Relaxed structures: SnSi3

Films of SnSi3 with (100) faces were cut to different thicknesses. Hydrogen caps every broken bond. Indices refer to the conventional cell of the ordered crystal (Pmn21). The in-plane lattice was held at the bulk's, and all atoms relaxed.

SnSi3 (Pmn21), relaxed in WC (SIESTA):
{"group": "Pmn2_1", "cell": {"a": 4.053, "b": 8.122, "c": 5.731}, "sites": [["Si", "2a", 0, 0.114, 0.5016], ["Si", "2a", 0, 0.3578, 0.725], ["Si", "2a", 0, 0.8931, 0.7733], ["Sn", "2a", 0, 0.6356, 0.5001]]}

The (100) surface of SnSi3 (Pmn21), 4.0 Å film, hydrogen-capped, relaxed in r2SCAN (VASP):
16
Lattice="8.0972 0 0 0 5.7129 0 0 0 17.7761" pbc="T T F"
H 2.908 4.722 6.397
H 5.273 2.215 6.705
H 0.798 2.337 6.698
H 7.22 4.866 6.768
Sn 2.988 5.701 7.809
Si 5.19 1.318 7.894
Si 0.887 1.489 7.921
Si 7.141 0.031 7.973
Si 0.956 2.887 9.804
Si 2.907 4.175 9.882
Si 7.21 4.345 9.855
Sn 5.109 2.844 9.967
H 0.877 2.01 11.008
H 2.824 5.072 11.071
H 7.299 5.193 11.078
H 5.19 1.866 11.379

The (100) surface of SnSi3 (Pmn21), 4.0 Å film, hydrogen-capped, relaxed in PBEsol (GPAW):
16
Lattice="8.0777 0 0 0 5.7014 0 0 0 17.7761" pbc="T T F"
H 2.9 4.705 6.396
H 5.252 2.226 6.693
H 0.804 2.35 6.686
H 7.203 4.836 6.753
Sn 2.979 5.686 7.812
Si 5.172 1.317 7.895
Si 0.888 1.486 7.92
Si 7.123 0.028 7.968
Si 0.954 2.878 9.808
Si 2.906 4.168 9.881
Si 7.19 4.337 9.856
Sn 5.099 2.836 9.964
H 0.875 1.985 11.023
H 2.826 5.076 11.083
H 7.274 5.2 11.09
H 5.178 1.854 11.38

The (100) surface of SnSi3 (Pmn21), 4.0 Å film, hydrogen-capped, relaxed in WC (SIESTA):
16
Lattice="8.1219 0 0 0 5.731 0 0 0 17.7761" pbc="T T F"
H 2.911 4.728 6.379
H 5.274 2.239 6.673
H 0.817 2.363 6.673
H 7.247 4.864 6.729
Sn 2.996 5.713 7.81
Si 5.2 1.321 7.887
Si 0.896 1.493 7.921
Si 7.164 0.03 7.96
Si 0.958 2.896 9.816
Si 2.922 4.187 9.889
Si 7.226 4.358 9.855
Sn 5.126 2.847 9.966
H 0.875 1.999 11.047
H 2.848 5.104 11.103
H 7.305 5.228 11.104
H 5.211 1.862 11.397

The (100) surface of SnSi3 (Pmn21), 6.0 Å film, hydrogen-capped, relaxed in r2SCAN (VASP):
20
Lattice="8.0972 0 0 0 5.7129 0 0 0 19.7909" pbc="T T F"
H 2.814 4.74 6.4
H 5.278 2.145 6.603
H 0.795 2.394 6.775
H 7.305 4.853 6.782
Si 5.198 1.29 7.824
Sn 2.965 5.709 7.816
Si 7.161 0.027 7.975
Si 0.878 1.522 7.982
Sn 5.116 2.825 9.895
Si 0.948 2.895 9.895
Si 2.918 4.178 9.895
Si 7.195 4.382 9.895
Si 7.161 0.027 11.816
Si 0.878 1.522 11.809
Si 5.198 1.29 11.967
Sn 2.965 5.709 11.975
H 0.795 2.394 13.016
H 7.305 4.853 13.009
H 5.278 2.145 13.188
H 2.814 4.74 13.391

The (100) surface of SnSi3 (Pmn21), 6.0 Å film, hydrogen-capped, relaxed in PBEsol (GPAW):
20
Lattice="8.0777 0 0 0 5.7014 0 0 0 19.7909" pbc="T T F"
H 2.804 4.722 6.402
H 5.256 2.156 6.594
H 0.802 2.408 6.763
H 7.291 4.822 6.77
Si 5.179 1.288 7.827
Sn 2.956 5.696 7.821
Si 7.143 0.024 7.971
Si 0.879 1.52 7.981
Sn 5.108 2.816 9.895
Si 0.948 2.888 9.895
Si 2.917 4.171 9.895
Si 7.178 4.373 9.895
Si 7.143 0.024 11.82
Si 0.879 1.52 11.81
Si 5.179 1.288 11.964
Sn 2.956 5.696 11.97
H 0.802 2.408 13.028
H 7.291 4.822 13.021
H 5.256 2.156 13.196
H 2.804 4.722 13.389

The (100) surface of SnSi3 (Pmn21), 6.0 Å film, hydrogen-capped, relaxed in WC (SIESTA):
20
Lattice="8.1219 0 0 0 5.731 0 0 0 19.7909" pbc="T T F"
H 2.822 4.751 6.376
H 5.283 2.171 6.572
H 0.807 2.417 6.739
H 7.329 4.846 6.746
Si 5.208 1.295 7.817
Sn 2.973 5.726 7.812
Si 7.182 0.024 7.964
Si 0.884 1.526 7.974
Sn 5.135 2.83 9.895
Si 0.951 2.903 9.895
Si 2.93 4.19 9.895
Si 7.216 4.395 9.895
Si 7.182 0.024 11.827
Si 0.884 1.526 11.817
Si 5.208 1.295 11.974
Sn 2.973 5.726 11.979
H 7.329 4.846 13.045
H 0.807 2.417 13.051
H 5.283 2.171 13.219
H 2.822 4.751 13.415

The (100) surface of SnSi3 (Pmn21), 8.1 Å film, hydrogen-capped, relaxed in r2SCAN (VASP):
24
Lattice="8.0972 0 0 0 5.7129 0 0 0 21.8057" pbc="T T F"
H 2.794 4.793 6.347
H 5.306 2.112 6.574
H 0.766 2.41 6.804
H 7.322 4.819 6.831
Sn 2.956 0.009 7.789
Si 5.206 1.281 7.81
Si 7.166 0.016 8.005
Si 0.865 1.526 8.002
Sn 5.121 2.832 9.871
Si 0.942 2.889 9.922
Si 2.912 4.168 9.851
Si 7.2 4.393 9.943
Si 7.155 0.033 11.884
Si 0.897 1.537 11.863
Sn 2.976 5.688 11.935
Si 5.185 1.311 11.954
Si 0.932 2.873 13.801
Si 7.232 4.383 13.804
Sn 5.141 2.866 14.017
Si 2.891 4.137 13.996
H 0.775 1.963 14.975
H 7.331 5.267 15.002
H 2.791 4.969 15.231
H 5.303 1.936 15.458

The (100) surface of SnSi3 (Pmn21), 8.1 Å film, hydrogen-capped, relaxed in PBEsol (GPAW):
24
Lattice="8.0777 0 0 0 5.7014 0 0 0 21.8057" pbc="T T F"
H 2.783 4.774 6.351
H 5.289 2.123 6.566
H 0.769 2.427 6.795
H 7.31 4.787 6.818
Sn 2.947 0.009 7.796
Si 5.189 1.278 7.813
Si 7.148 0.012 8.001
Si 0.866 1.525 8.002
Sn 5.112 2.823 9.872
Si 0.942 2.883 9.924
Si 2.911 4.162 9.853
Si 7.183 4.383 9.942
Si 7.135 0.032 11.882
Si 0.895 1.533 11.863
Sn 2.965 5.674 11.934
Si 5.166 1.311 11.953
Si 0.929 2.863 13.805
Si 7.212 4.376 13.803
Sn 5.131 2.859 14.01
Si 2.889 4.129 13.993
H 0.768 1.937 14.988
H 7.309 5.278 15.011
H 2.789 4.973 15.24
H 5.295 1.924 15.454

The (100) surface of SnSi3 (Pmn21), 8.1 Å film, hydrogen-capped, relaxed in WC (SIESTA):
24
Lattice="8.1219 0 0 0 5.731 0 0 0 21.8057" pbc="T T F"
H 2.806 4.804 6.318
H 5.315 2.14 6.54
H 0.777 2.436 6.767
H 7.347 4.811 6.79
Sn 2.967 0.008 7.779
Si 5.219 1.287 7.8
Si 7.188 0.013 7.988
Si 0.873 1.529 7.989
Si 2.924 4.18 9.846
Sn 5.14 2.838 9.87
Si 0.945 2.896 9.919
Si 7.222 4.406 9.937
Si 7.177 0.03 11.887
Si 0.9 1.54 11.868
Sn 2.982 5.703 11.936
Si 5.198 1.314 11.96
Si 0.934 2.878 13.818
Si 7.249 4.395 13.816
Sn 5.155 2.874 14.026
Si 2.903 4.152 14.005
H 0.775 1.946 15.016
H 7.345 5.302 15.039
H 2.807 5.006 15.265
H 5.316 1.938 15.487

The (100) surface of SnSi3 (Pmn21), 10.1 Å film, hydrogen-capped, relaxed in r2SCAN (VASP):
28
Lattice="8.0972 0 0 0 5.7129 0 0 0 23.8206" pbc="T T F"
H 2.779 4.814 6.325
H 5.321 2.082 6.54
H 0.758 2.43 6.839
H 7.336 4.807 6.853
Sn 2.952 0.012 7.777
Si 5.211 1.276 7.792
Si 7.17 0.014 8.018
Si 0.863 1.528 8.023
Sn 5.126 2.839 9.844
Si 2.907 4.164 9.836
Si 0.939 2.884 9.948
Si 7.208 4.396 9.96
Si 7.158 0.028 11.91
Si 5.187 1.303 11.91
Si 0.893 1.549 11.91
Sn 2.974 5.694 11.91
Si 0.939 2.884 13.873
Si 7.208 4.396 13.86
Sn 5.126 2.839 13.976
Si 2.907 4.164 13.985
Si 7.17 0.014 15.802
Si 0.863 1.528 15.798
Sn 2.952 0.012 16.043
Si 5.211 1.276 16.029
H 0.758 2.43 16.982
H 7.336 4.807 16.968
H 5.321 2.082 17.28
H 2.779 4.814 17.496

The (100) surface of SnSi3 (Pmn21), 10.1 Å film, hydrogen-capped, relaxed in PBEsol (GPAW):
28
Lattice="8.0777 0 0 0 5.7014 0 0 0 23.8206" pbc="T T F"
H 2.769 4.797 6.33
H 5.3 2.092 6.533
H 0.762 2.446 6.83
H 7.323 4.775 6.842
Sn 2.943 0.011 7.786
Si 5.192 1.274 7.798
Si 7.152 0.01 8.016
Si 0.864 1.526 8.023
Sn 5.118 2.832 9.847
Si 2.905 4.157 9.839
Si 0.939 2.877 9.951
Si 7.191 4.387 9.962
Si 7.139 0.028 11.91
Si 5.169 1.302 11.91
Si 0.892 1.544 11.91
Sn 2.964 5.681 11.91
Si 0.939 2.877 13.87
Si 7.191 4.387 13.859
Sn 5.118 2.832 13.974
Si 2.905 4.157 13.982
Si 7.152 0.01 15.805
Si 0.864 1.526 15.797
Sn 2.943 0.011 16.035
Si 5.192 1.274 16.023
H 0.762 2.446 16.991
H 7.323 4.775 16.978
H 5.3 2.092 17.287
H 2.769 4.797 17.491

The (100) surface of SnSi3 (Pmn21), 10.1 Å film, hydrogen-capped, relaxed in WC (SIESTA):
28
Lattice="8.1219 0 0 0 5.731 0 0 0 23.8206" pbc="T T F"
H 2.79 4.824 6.295
H 5.326 2.108 6.501
H 0.77 2.456 6.797
H 7.359 4.799 6.809
Sn 2.961 0.011 7.766
Si 5.221 1.282 7.779
Si 7.19 0.011 7.998
Si 0.87 1.531 8.006
Sn 5.145 2.847 9.839
Si 2.918 4.177 9.829
Si 0.942 2.891 9.941
Si 7.231 4.409 9.952
Si 7.18 0.026 11.91
Si 5.2 1.306 11.91
Si 0.894 1.553 11.91
Sn 2.978 5.711 11.91
Si 0.942 2.891 13.88
Si 7.231 4.409 13.869
Sn 5.145 2.847 13.982
Si 2.918 4.177 13.991
Si 7.19 0.011 15.823
Si 0.87 1.531 15.815
Si 5.221 1.282 16.042
Sn 2.961 0.011 16.055
H 0.77 2.456 17.024
H 7.359 4.799 17.011
H 5.326 2.108 17.319
H 2.79 4.824 17.526
